Relaxed structures: TiGe3O8

In TiGe3O8, every Ti atom was replaced by Zr, Sn or Hf. Each began in the structure of TiGe3O8, and the atoms and the lattice relaxed within its symmetry.

ZrGe3O8 (C2/m), relaxed in PBEsol (VASP):
{"group": "C2/m", "cell": {"a": 8.989, "b": 6.019, "c": 4.543, "beta": 91.27}, "sites": [["Ge", "2d", 0, 0.5, 0.5], ["Ge", "4e", 0.25, 0.25, 0], ["O", "4i", 0.1524, 0, 0.1613], ["O", "4i", 0.1585, 0.5, 0.2121], ["O", "8j", 0.1004, 0.2693, 0.7023], ["Zr", "2c", 0, 0, 0.5]]}

HfGe3O8 (C2/m), relaxed in PBEsol (VASP):
{"group": "C2/m", "cell": {"a": 8.985, "b": 5.986, "c": 4.529, "beta": 91.03}, "sites": [["Ge", "2d", 0, 0.5, 0.5], ["Ge", "4e", 0.25, 0.25, 0], ["Hf", "2c", 0, 0, 0.5], ["O", "4i", 0.1526, 0, 0.1655], ["O", "4i", 0.1576, 0.5, 0.2099], ["O", "8j", 0.1004, 0.2669, 0.7015]]}

HfGe3O8 (C2/m), held on the lattice of TiGe3O8, relaxed in PBEsol (VASP):
{"group": "C2/m", "cell": {"a": 8.93, "b": 5.824, "c": 4.467, "beta": 90.19}, "sites": [["Ge", "2d", 0, 0.5, 0.5], ["Ge", "4e", 0.25, 0.25, 0], ["Hf", "2c", 0, 0, 0.5], ["O", "4i", 0.1526, 0, 0.1664], ["O", "4i", 0.1572, 0.5, 0.212], ["O", "8j", 0.1011, 0.2672, 0.7044]]}
